Relaxed structures from a DFT study of Si on O's site in Al2O3 (R-3c)

They can include metastable forms and reference structures, such as a clean host or a free molecule. Learned potentials proposed many of the starting structures, and made any amorphous part.

A periodic cell (Al32O47Si, charge +5, atomic moments summing to 0.5 μB), relaxed in r2SCAN:
80
Lattice="-4.7595 -8.2436 0 -9.5189 0 0 -4.7595 -2.7479 -8.6638" pbc="T T T"
Al -9.548 -8.296 -8.378
Al -14.224 -8.233 -8.402
Al -7.185 -4.077 -8.403
O -13.346 -9.584 -7.57
O -11.165 -8.38 -7.583
O -15.988 -8.252 -7.65
O -8.715 -6.763 -7.64
O -6.285 -5.566 -7.627
O -6.459 -2.639 -7.563
O -8.568 -9.645 -7.543
O -13.539 -6.701 -7.512
O -11.1 -5.404 -7.511
O -13.439 -4.187 -7.524
O -8.858 -4.242 -7.521
O -11.209 -2.766 -7.516
Al -11.879 -6.968 -6.763
Al -9.464 -2.672 -6.762
Al -4.854 -2.709 -6.784
Al -7.154 -6.856 -6.526
Al -11.932 -4.107 -6.396
Al -11.92 -9.612 -6.237
Al -16.686 -9.544 -6.211
Al -14.333 -5.538 -6.195
Al -9.477 -5.497 -6.2
O -15.019 -9.72 -5.471
O -10.457 -6.857 -5.466
O -10.234 -9.719 -5.442
O -12.639 -8.081 -5.414
O -7.882 -8.118 -5.372
O -15.221 -6.868 -5.364
O -7.878 -5.603 -5.364
O -5.478 -4.004 -5.429
O -12.742 -2.809 -5.373
O -8.109 -2.764 -5.413
O -12.641 -5.396 -5.289
O -10.441 -4.077 -5.321
Al -14.3 -8.242 -4.558
Al -9.529 -8.209 -4.558
Al -7.146 -4.124 -4.552
Al -4.81 -2.665 -4.17
Al -11.909 -6.91 -4.075
Al -9.491 -2.717 -4.08
Si -11.836 -4.143 -3.972
Al -7.147 -6.878 -3.949
O -10.959 -8.25 -3.285
O -8.62 -4.124 -3.25
O -6.392 -2.879 -3.289
O -11.136 -2.831 -3.259
O -4.019 -1.306 -3.255
O -8.795 -1.239 -3.282
O -6.221 -8.275 -3.213
O -8.818 -6.975 -3.214
O -13.554 -6.944 -3.247
O -11.184 -5.456 -3.232
O -6.375 -5.373 -3.217
Al -7.131 -1.379 -2.566
Al -9.556 -5.473 -2.356
Al -2.394 -1.427 -2.367
Al -4.798 -5.594 -2.288
Al -14.313 -8.283 -1.926
Al -9.509 -8.225 -1.926
Al -7.14 -4.145 -1.936
O -12.633 -8.35 -1.143
O -7.885 -8.378 -1.062
O -8.064 -5.487 -1.064
O -5.474 -4.221 -1.08
O -7.876 -2.644 -1.142
O -5.678 -1.384 -1.14
O -10.266 -6.778 -1.028
O -5.488 -6.795 -1.042
O -12.856 -5.511 -1.036
O -10.215 -4.238 -1.002
O -3.134 -2.631 -1.023
O -10.43 -1.395 -1.029
Al -11.897 -4.13 -0.44
Al -11.927 -6.914 -0.276
Al -7.16 -6.881 -0.26
Al -9.471 -2.747 -0.255
Al -4.791 -2.71 -0.264
Al -7.141 -1.375 -0.088
